Relaxed structures: Ba3MoO6

In Ba3MoO6, every O atom was replaced by S or Se. Each began in the structure of Ba3MoO6, and the atoms and the lattice relaxed within its symmetry.

Ba3MoO6 (C2/m), relaxed in PBEsol (VASP):
{"group": "C2/m", "cell": {"a": 10.392, "b": 6.035, "c": 6.267, "beta": 123.12}, "sites": [["Ba", "2a", 0, 0, 0], ["Ba", "4i", 0.2428, 0, 0.7256], ["Mo", "2d", 0, 0.5, 0.5], ["O", "4i", 0.2046, 0.5, 0.804], ["O", "8j", 0.0616, 0.2751, 0.3539]]}
